Relaxed structures: AgH3NBr

In AgH3NBr, one Ag atom in 8 was replaced by Mn, Hg or Pb. All runs used one cell of 48 atoms, in which the atoms and the lattice relaxed.

Hg substituting for Ag in AgH3NBr (P21/m), 1 in 8, spin-polarized, relaxed in r2SCAN:
48
Lattice="-0.8468 5.8508 6.868 -0.8468 -5.8508 6.868 7.7206 0 6.9472" pbc="T T T"
H 0.169 1.463 3.175
H 0.251 -2.319 4.708
H 0.216 -0.679 4.699
N -0.366 -1.511 4.773
Br 1.613 1.463 5.281
Ag 2.818 -1.46 6.7
Hg -0.46 -4.388 7.049
Ag 4.132 1.463 7.003
Ag -0.18 1.463 7.083
Br 1.016 -1.402 8.498
Br 5.301 -1.444 8.537
Br 1.016 4.328 8.498
N 2.879 -4.388 8.934
H 2.282 -5.21 8.999
H 2.282 -3.566 8.999
H 2.536 0.645 9.049
N 3.135 1.463 8.95
H 2.536 2.28 9.049
N 7.191 1.463 9.382
H 6.607 0.634 9.451
H 6.607 2.291 9.451
H 3.495 -4.388 9.745
H 3.787 1.463 9.731
H -0.658 1.463 9.767
H 6.728 -1.531 10.919
H 2.366 -1.362 10.869
H 2.366 4.288 10.869
H 3.607 -2.227 11.517
H 3.607 5.153 11.517
H -0.631 -2.247 11.567
N -1.213 -1.415 11.641
N 3.019 -1.407 11.649
H -0.596 -0.606 11.576
H 3.618 -0.586 11.598
H 3.618 3.512 11.598
N 3.019 4.332 11.649
Br 4.886 -4.388 11.894
Br 0.896 1.463 11.971
Br 5.078 1.463 12.245
Ag 1.972 -1.465 13.568
Ag 6.26 -1.502 13.617
Ag 6.26 4.427 13.617
Ag 3.156 1.463 13.925
Br 4.454 -1.482 15.405
N 6.431 1.463 15.915
H 5.832 0.644 15.986
H 5.832 2.282 15.986
H 5.881 -1.394 17.787

Hg substituting for Ag in AgH3NBr (P21/m), 1 in 8, spin-polarized, relaxed in PBEsol:
48
Lattice="-0.9083 5.8687 6.7187 -0.9083 -5.8687 6.7187 7.6306 0 6.716" pbc="T T T"
H 0.082 1.467 3.116
H 0.266 -2.335 4.65
N -0.357 -1.512 4.706
H 0.236 -0.668 4.663
Br 1.447 1.467 5.148
Ag 2.816 -1.469 6.548
Hg -0.629 -4.402 6.835
Ag 3.954 1.467 6.793
Ag -0.326 1.467 6.899
Br 5.324 -1.455 8.304
Br 1.049 -1.401 8.31
Br 1.049 4.335 8.31
N 2.742 -4.402 8.632
H 2.138 -5.237 8.676
H 2.138 -3.566 8.676
N 2.996 1.467 8.706
H 2.388 0.637 8.787
H 2.388 2.297 8.787
H 6.431 0.624 9.108
N 7.021 1.467 9.066
H 6.431 2.31 9.108
H 3.343 -4.402 9.472
H 3.639 1.467 9.511
H -0.781 1.467 9.562
H 6.657 -1.518 10.596
H 2.301 -1.358 10.588
H 2.301 4.292 10.588
H 3.531 -2.246 11.284
H 3.531 5.18 11.284
H -0.672 -2.267 11.382
N -1.265 -1.423 11.425
N 2.94 -1.406 11.395
H -0.642 -0.599 11.369
H 3.555 -0.578 11.366
H 3.555 3.512 11.366
N 2.94 4.341 11.395
Br 4.623 -4.402 11.576
Br 0.675 1.467 11.657
Br 4.846 1.467 11.883
Ag 1.908 -1.466 13.267
Ag 6.2 -1.52 13.277
Ag 6.2 4.454 13.277
Ag 2.948 1.467 13.521
Br 4.416 -1.479 15.022
H 5.616 0.634 15.51
N 6.222 1.467 15.458
H 5.616 2.3 15.51
H 5.749 -1.417 17.315

Hg substituting for Ag in AgH3NBr (P21/m), 1 in 8, spin-polarized, relaxed in HSE06:
48
Lattice="-1.004 6.2467 6.8841 -1.004 -6.2467 6.8841 7.9588 0 6.8161" pbc="T T T"
H 0.011 1.562 3.125
H 0.176 -2.406 4.793
N -0.443 -1.6 4.845
H 0.137 -0.765 4.823
Br 1.386 1.562 5.299
Ag 2.823 -1.577 6.615
Hg -0.612 -4.685 7.033
Ag 4.108 1.562 6.997
Ag -0.339 1.562 7.11
Br 5.629 -1.543 8.432
Br 1.132 -1.549 8.46
Br 1.132 4.672 8.46
H 2.32 -5.507 8.82
N 2.919 -4.685 8.79
H 2.32 -3.863 8.82
H 2.415 0.742 8.929
N 3.016 1.562 8.874
H 2.415 2.381 8.929
H 6.733 0.732 9.202
N 7.317 1.562 9.161
H 6.733 2.391 9.202
H 3.478 -4.685 9.64
H 3.61 1.562 9.701
H -0.951 1.562 9.76
H 6.941 -1.599 10.821
H 2.411 -1.498 10.839
H 2.411 4.621 10.839
H 3.582 -2.342 11.617
H 3.582 5.466 11.617
H -0.867 -2.358 11.707
N -1.447 -1.523 11.729
N 2.99 -1.518 11.675
H -0.828 -0.717 11.677
H 3.592 -0.699 11.653
H 3.592 3.822 11.653
N 2.99 4.641 11.675
Br 4.699 -4.685 11.945
Br 0.523 1.562 12.005
Br 4.9 1.562 12.098
Ag 6.348 -1.64 13.496
Ag 1.819 -1.547 13.499
Ag 6.348 4.763 13.496
Ag 3.112 1.562 13.861
Br 4.625 -1.58 15.316
N 6.43 1.562 15.738
H 5.832 0.74 15.77
H 5.832 2.383 15.77
H 5.937 -1.524 17.705

Pb substituting for Ag in AgH3NBr (P21/m), 1 in 8, spin-polarized, relaxed in r2SCAN:
48
Lattice="-0.837 5.9689 6.9276 -0.837 -5.9689 6.9276 7.7035 0 7.0125" pbc="T T T"
H 0.104 1.492 3.187
H 0.304 -2.195 4.635
H 0.202 -0.562 4.677
N -0.341 -1.417 4.763
Br 1.636 1.492 5.333
Ag 2.868 -1.5 6.82
Pb -0.718 -4.477 6.958
Ag 4.041 1.492 7.041
Ag -0.161 1.492 7.131
Br 5.307 -1.536 8.594
Br 1.094 -1.372 8.642
Br 1.094 4.357 8.642
H 2.221 -5.304 9.046
N 2.809 -4.477 8.962
H 2.221 -3.65 9.046
N 3.199 1.492 9.054
H 2.606 0.674 9.183
H 2.606 2.311 9.183
N 7.078 1.492 9.489
H 6.498 0.67 9.638
H 6.498 2.314 9.638
H 3.442 -4.477 9.758
H -0.634 1.492 9.815
H 3.885 1.492 9.805
H 6.692 -1.446 11.01
H 2.378 -1.31 11.036
H 2.378 4.295 11.036
H -0.635 -2.423 11.605
H 3.616 -2.206 11.638
H -0.533 -0.79 11.563
H 3.616 5.19 11.638
N -1.178 -1.567 11.691
N 3.037 -1.387 11.808
H 3.643 -0.57 11.778
H 3.643 3.554 11.778
N 3.037 4.372 11.808
Br 4.78 -4.477 11.947
Br 0.879 1.492 12.026
Br 5.069 1.492 12.385
Ag 2.031 -1.485 13.748
Ag 6.423 -1.532 13.805
Ag 6.423 4.517 13.805
Ag 3.104 1.492 14.011
Br 4.47 -1.449 15.522
N 6.44 1.492 16.027
H 5.842 0.671 16.091
H 5.842 2.313 16.091
H 5.855 -1.538 17.938

Pb substituting for Ag in AgH3NBr (P21/m), 1 in 8, spin-polarized, relaxed in PBEsol:
48
Lattice="-0.942 6.0064 6.7569 -0.942 -6.0064 6.7569 7.5988 0 6.7104" pbc="T T T"
H -0.157 1.502 3.159
H 0.309 -2.274 4.586
H 0.241 -0.612 4.632
N -0.331 -1.469 4.685
Br 1.424 1.502 5.117
Ag 2.856 -1.527 6.631
Pb -0.848 -4.505 6.826
Ag 3.781 1.502 6.814
Ag -0.358 1.502 6.858
Br 5.326 -1.571 8.281
Br 1.09 -1.438 8.394
Br 1.09 4.441 8.394
N 2.709 -4.505 8.643
H 2.116 -5.345 8.734
H 2.116 -3.664 8.734
N 2.921 1.502 8.769
H 2.316 0.671 8.869
H 2.316 2.332 8.869
N 6.753 1.502 9.1
H 6.162 0.663 9.194
H 6.162 2.34 9.194
H 3.364 -4.505 9.437
H -0.783 1.502 9.531
H 3.58 1.502 9.562
H 6.624 -1.479 10.59
H 2.274 -1.361 10.689
H 2.274 4.364 10.689
H -0.633 -0.729 11.343
H -0.701 -2.391 11.389
H 3.504 -2.251 11.376
N -1.273 -1.534 11.442
H 3.504 5.254 11.376
N 2.914 -1.415 11.496
H 3.529 -0.585 11.469
H 3.529 3.589 11.469
N 2.914 4.418 11.496
Br 0.612 1.502 11.62
Br 4.471 -4.505 11.66
Br 4.746 1.502 11.919
Ag 6.299 -1.596 13.354
Ag 1.914 -1.477 13.388
Ag 6.299 4.599 13.354
Ag 2.788 1.502 13.503
Br 4.384 -1.432 15.038
N 6.187 1.502 15.422
H 5.582 0.666 15.469
H 5.582 2.337 15.469
H 5.682 -1.524 17.347
